Crystal record: Nb2Ni3Pt (C2)

Nb2Ni3Pt was modelled from NbPt2 (Immm) by replacing 75% of the Pt by Ni in an ordered pattern.

Structure relaxed by PBEsol in our DFT code. Relaxed separately: the machine-learned potential PET-OMat-S and r2SCAN (our DFT code).

Computing times, on virtual CPUs of a shared AMD EPYC server
Method | k-points | One run
PBEsol (our DFT code) | 9×8×9 | 1.8 min on 1 CPU
r2SCAN (our DFT code) | 9×8×9 | 77 s on 1 CPU
RPA@r2SCAN (VASP) | n/a | not given
PET-OMat-S | n/a | under 1 s on 1 CPU
One run is the wall time to compute the 6-atom cell from scratch, at fixed geometry with those k-points, plus any analysis of its bands, orbitals and charges, which differs between methods. The RPA's time for a cell covers about twenty starts of its program, on the primitive cell and several k-meshes, which count as one run.

The properties listed below are for a state with no moment on Ni. The density of states is a broadened average over interpolated bands, and can be 20% or more from the value at the Fermi level itself.

data_Nb2Ni3Pt
_symmetry_space_group_name_H-M 'C2'
_symmetry_Int_Tables_number 5
_cell_length_a 4.6
_cell_length_b 8.031
_cell_length_c 4.589
_cell_angle_alpha 90
_cell_angle_beta 107.87
_cell_angle_gamma 90
loop_
_atom_site_label
_atom_site_fract_x
_atom_site_fract_y
_atom_site_fract_z
Nb1 0 0.9929 0
Nb2 0 0.5019 0.5
Ni1 0 0.831 0.5
Ni2 0 0.332 0
Ni3 0 0.6697 0
Pt1 0 0.1724 0.5

Formation energy (eV/atom): PBEsol gives −0.380, PET-OMat-S gives −0.349, r2SCAN gives −0.356
Volume per atom (Å³): PBEsol gives 13.44, PET-OMat-S gives 13.99, r2SCAN gives 13.66
Bulk modulus (GPa): PBEsol gives 233, PET-OMat-S gives 203, r2SCAN gives 226
Density of states within 0.4 eV of E_F (states/eV per atom): PBEsol gives 0.73, r2SCAN gives 0.70
Shear modulus (GPa): PBEsol gives 79, PET-OMat-S gives 78, r2SCAN gives 72
Debye temperature from elasticity (K): PBEsol gives 368, PET-OMat-S gives 368, r2SCAN gives 354

It has no band gap in PBEsol, and the states at the Fermi level are mainly Ni d and Nb d.

At 0 K, PBEsol finds no imaginary vibration at the zone centre. The RPA's numerical error is about 5 meV per atom in a crystal with a clear gap and 15 in one without, or at times three times that, so it doesn't resolve smaller differences. Its formation energies count from magnetic elements whose own energies can be 0.1 to 0.2 eV per atom off. In RPA@r2SCAN (VASP), at the PBEsol geometry and so with some strain energy, this crystal's formation energy from the elements is −0.338 eV/atom, and its energy of mixing from NbPt2 and NbNi2 in the Immm structure is 1.7 meV/atom.